Crystal record: ZnSc2GeO6 (P-3m1)

This crystal was modelled from ZnGa2GeO6 (P-3m1; itself made from InGaO3 by substitution) by replacing Ga by Sc.

Method
We optimised the atoms and lattice with plane-wave r2SCAN+D3(BJ) in our DFT code, keeping the symmetry. We then ran the hybrid r2SCAN0 (VASP) on the result. For comparison we relaxed it with rVV10 (our DFT code) and the machine-learned potential MACE-MPA-0+D3(BJ).

Computing times, on virtual CPUs of a shared Intel Xeon server
Method | k-points | One run
r2SCAN+D3(BJ) (our DFT code) | 9×9×2 | 45 s on 1 CPU
rVV10 (our DFT code) | 9×9×2 | 30 s on 1 CPU
r2SCAN+D3(BJ)-ATM (our DFT code) | 9×9×2 | 25 s on 1 CPU
r2SCAN0 (VASP) | 5×5×1 | not given
HSE06+D3(BJ) (VASP) | 7×7×2 | not given
MACE-MPA-0+D3(BJ) | n/a | under 1 s on 1 CPU
One run is the wall time to compute the 10-atom cell from scratch, at fixed geometry with those k-points, plus any analysis of its bands, orbitals and charges, which differs between methods. Semilocal runs correct the energies, forces and stresses of HSE06+D3(BJ) (VASP) for a coarse k-mesh, and a single run's time leaves them out.

r2SCAN0 is a global hybrid on r2SCAN. r2SCAN0 typically makes a semiconductor's gap 0.7 eV too wide.

Properties
Band gap (eV): r2SCAN+D3(BJ) gives 0.00, r2SCAN0 gives 1.04, rVV10 gives 0.00
Formation energy (eV/atom): r2SCAN+D3(BJ) gives −2.413, rVV10 gives −2.362, MACE-MPA-0+D3(BJ) gives −2.427
Volume per atom (Å³): r2SCAN+D3(BJ) gives 11.72, rVV10 gives 12.36, MACE-MPA-0+D3(BJ) gives 12.48
Bulk modulus (GPa): rVV10 gives 104
Shear modulus (GPa): rVV10 gives 22
Highest TO phonon at Γ (cm⁻¹): r2SCAN+D3(BJ) gives 747, rVV10 gives 675, MACE-MPA-0+D3(BJ) gives 703

It has no band gap in r2SCAN+D3(BJ).

Stability
At 0 K, r2SCAN+D3(BJ) finds no imaginary vibration at the zone centre, though BEEF-vdW in the program VASP finds a vibration that is very soft or unstable.

Structure
The crystal is trigonal, P-3m1 (No. 164), with a = 3.218 Å, c = 13.067 Å. Its sites are O 2d (1/3, 2/3, 0.4181), 2d (1/3, 2/3, 0.0631), 2c (0, 0, 0.2275); Zn 1b (0, 0, 1/2); Sc 2d (1/3, 2/3, 0.2732); Ge 1a (0, 0, 0). Sc has 4 O at 1.89 to 1.95 Å; Zn has 6 O at 2.14 Å; Ge has 6 O at 2.03 Å.